Relaxed structures: Ca3Ag2Zn

Films of Ca3Ag2Zn with (101) faces were cut to different thicknesses. Each has the bulk's composition, and bare surfaces. Indices refer to the conventional cell of the ordered crystal (P4/mmm). On the cubic axes of the simpler crystal in which Zn and Ag aren't told apart, (101) is of the type {310}. The in-plane lattice was held at the bulk's, and all atoms relaxed.

The (101) surface of Ca3Ag2Zn (P4/mmm), 3.4 Å film, relaxed in r2SCAN:
6
Lattice="11.6856 0 0 0 3.6674 0 0 0 15.3144" pbc="T T F"
Ca 6.603 0 6.015
Ag 1.427 1.834 7.34
Ca 10.522 0 7.657
Zn 4.679 1.834 7.657
Ag 7.932 1.834 7.974
Ca 2.756 0 9.3

The (101) surface of Ca3Ag2Zn (P4/mmm), 3.4 Å film, relaxed in PBEsol:
6
Lattice="11.507 0 0 0 3.631 0 0 0 15.3144" pbc="T T F"
Ca 6.498 0 5.991
Ag 1.448 1.816 7.374
Ca 10.361 0 7.657
Zn 4.608 1.816 7.657
Ag 7.767 1.816 7.94
Ca 2.718 0 9.323

The (101) surface of Ca3Ag2Zn (P4/mmm), 6.9 Å film, relaxed in r2SCAN:
12
Lattice="11.6856 0 0 0 3.6674 0 0 0 18.7599" pbc="T T F"
Ca 6.933 0 6.481
Ag 1.708 1.834 6.8
Zn 4.457 1.834 7.519
Ca 10.767 0 7.652
Ag 8.348 1.834 8.592
Ca 2.368 0 9.068
Ca 5.827 0 9.691
Ag 11.533 1.834 10.168
Ca 9.114 0 11.108
Zn 3.738 1.834 11.241
Ag 6.487 1.834 11.96
Ca 1.262 0 12.279

The (101) surface of Ca3Ag2Zn (P4/mmm), 6.9 Å film, relaxed in PBEsol:
12
Lattice="11.507 0 0 0 3.631 0 0 0 18.7599" pbc="T T F"
Ca 6.827 0 6.496
Ag 1.662 1.816 6.859
Zn 4.36 1.816 7.509
Ca 10.592 0 7.666
Ag 8.213 1.816 8.624
Ca 2.324 0 9.097
Ca 5.746 0 9.663
Ag 11.364 1.816 10.135
Ca 8.985 0 11.094
Zn 3.71 1.816 11.251
Ag 6.407 1.816 11.901
Ca 1.242 0 12.264

The (101) surface of Ca3Ag2Zn (P4/mmm), 10.3 Å film, relaxed in r2SCAN:
18
Lattice="11.6856 0 0 0 3.6674 0 0 0 22.2054" pbc="T T F"
Ca 6.935 0 6.571
Ag 1.763 1.834 6.675
Ca 10.753 0 7.425
Zn 4.542 1.834 7.642
Ag 8.456 1.834 8.619
Ca 2.384 0 8.943
Ca 5.879 0 9.918
Ag 11.61 1.834 9.868
Ca 9.359 0 11.103
Zn 3.516 1.834 11.103
Ca 1.152 0 12.287
Ag 7.107 1.834 12.338
Ca 4.648 0 13.262
Ag 10.261 1.834 13.586
Zn 2.49 1.834 14.563
Ca 7.964 0 14.781
Ag 5.269 1.834 15.53
Ca 0.097 0 15.635

The (101) surface of Ca3Ag2Zn (P4/mmm), 10.3 Å film, relaxed in PBEsol:
18
Lattice="11.507 0 0 0 3.631 0 0 0 22.2054" pbc="T T F"
Ca 6.834 0 6.614
Ag 1.749 1.816 6.727
Ca 10.595 0 7.451
Zn 4.455 1.816 7.655
Ag 8.335 1.816 8.661
Ca 2.341 0 8.971
Ca 5.807 0 9.924
Ag 11.424 1.816 9.863
Ca 9.216 0 11.103
Zn 3.462 1.816 11.103
Ca 1.117 0 12.281
Ag 7.007 1.816 12.342
Ca 4.583 0 13.234
Ag 10.096 1.816 13.545
Zn 2.469 1.816 14.55
Ca 7.836 0 14.754
Ag 5.175 1.816 15.478
Ca 0.09 0 15.592

The (101) surface of Ca3Ag2Zn (P4/mmm), 13.8 Å film, relaxed in r2SCAN:
24
Lattice="11.6856 0 0 0 3.6674 0 0 0 25.651" pbc="T T F"
Ca 6.845 0 6.558
Ag 1.702 1.834 6.724
Ca 10.711 0 7.442
Zn 4.472 1.834 7.64
Ag 8.35 1.834 8.566
Ca 2.369 0 8.975
Ca 5.834 0 9.928
Ag 11.624 1.834 9.868
Ca 9.315 0 10.984
Zn 3.524 1.834 11.172
Ca 1.161 0 12.249
Ag 7.088 1.834 12.295
Ca 4.707 0 13.402
Ag 10.466 1.834 13.356
Zn 2.344 1.834 14.479
Ca 8.238 0 14.667
Ca 0.034 0 15.723
Ag 5.93 1.834 15.783
Ca 3.5 0 16.676
Ag 9.203 1.834 17.085
Zn 1.396 1.834 18.011
Ca 6.843 0 18.209
Ag 4.166 1.834 18.927
Ca 10.709 0 19.093

The (101) surface of Ca3Ag2Zn (P4/mmm), 13.8 Å film, relaxed in PBEsol:
24
Lattice="11.507 0 0 0 3.631 0 0 0 25.651" pbc="T T F"
Ca 6.747 0 6.613
Ag 1.697 1.816 6.801
Ca 10.557 0 7.473
Zn 4.397 1.816 7.68
Ag 8.233 1.816 8.617
Ca 2.338 0 9.026
Ca 5.765 0 9.949
Ag 11.439 1.816 9.866
Ca 9.181 0 11.006
Zn 3.483 1.816 11.211
Ca 1.127 0 12.242
Ag 6.981 1.816 12.298
Ca 4.652 0 13.409
Ag 10.304 1.816 13.353
Zn 2.295 1.816 14.44
Ca 8.104 0 14.645
Ca 0.013 0 15.702
Ag 5.847 1.816 15.785
Ca 3.44 0 16.625
Ag 9.052 1.816 17.034
Zn 1.381 1.816 17.971
Ca 6.728 0 18.178
Ag 4.082 1.816 18.85
Ca 10.538 0 19.038
